Relaxed structures: ScNbO4

In ScNbO4, every Sc atom was replaced by Al, La or Lu. Each began in the structure of ScNbO4, and the atoms and the lattice relaxed within its symmetry.

ScNbO4 (P-4m2), unstable to distortion according to a learned potential, relaxed in PW91 (ABINIT):
{"group": "P-4m2", "cell": {"a": 3.513, "c": 5.252}, "sites": [["Nb", "1a", 0, 0, 0], ["O", "2g", 0, 0.5, 0.1711], ["O", "2g", 0, 0.5, 0.7017], ["Sc", "1c", 0.5, 0.5, 0.5]]}

AlNbO4 (P-4m2), unstable to distortion according to a learned potential, relaxed in PW91 (ABINIT):
{"group": "P-4m2", "cell": {"a": 3.403, "c": 5.208}, "sites": [["Al", "1c", 0.5, 0.5, 0.5], ["Nb", "1a", 0, 0, 0], ["O", "2g", 0, 0.5, 0.1659], ["O", "2g", 0, 0.5, 0.6673]]}

LaNbO4 (P-4m2), unstable to distortion according to a learned potential, relaxed in LAK (VASP):
{"group": "P-4m2", "cell": {"a": 3.683, "c": 5.828}, "sites": [["La", "1c", 0.5, 0.5, 0.5], ["Nb", "1a", 0, 0, 0], ["O", "2g", 0, 0.5, 0.1573], ["O", "2g", 0, 0.5, 0.7381]]}

AlNbO4 (P-4m2), held on the lattice of ScNbO4, relaxed in PBEsol (GPAW):
{"group": "P-4m2", "cell": {"a": 3.474, "c": 5.151}, "sites": [["Al", "1c", 0.5, 0.5, 0.5], ["Nb", "1a", 0, 0, 0], ["O", "2g", 0, 0.5, 0.1603], ["O", "2g", 0, 0.5, 0.6677]]}

AlNbO4 (P-4m2), held on the lattice of ScNbO4, relaxed in LAK (VASP):
{"group": "P-4m2", "cell": {"a": 3.548, "c": 5.255}, "sites": [["Al", "1c", 0.5, 0.5, 0.5], ["Nb", "1a", 0, 0, 0], ["O", "2g", 0, 0.5, 0.1588], ["O", "2g", 0, 0.5, 0.6595]]}
